Relaxed structures: Ti2TaMoSi4

In Ti2TaMoSi4, every Ti atom was replaced by V, Zr or Hf. Each began in the structure of Ti2TaMoSi4, and the atoms and the lattice relaxed within its symmetry.

Zr2TaMoSi4 (Pmm2), held on the lattice of Ti2TaMoSi4, relaxed in PBEsol:
{"group": "Pmm2", "cell": {"a": 2.996, "b": 8.065, "c": 4.883}, "sites": [["Mo", "1b", 0, 0.5, 0.9769], ["Si", "2g", 0, 0.2471, 0.6308], ["Si", "2h", 0.5, 0.2625, 0.1137], ["Ta", "1c", 0.5, 0, 0.4754], ["Zr", "1a", 0, 0, 0.9835], ["Zr", "1d", 0.5, 0.5, 0.4811]]}
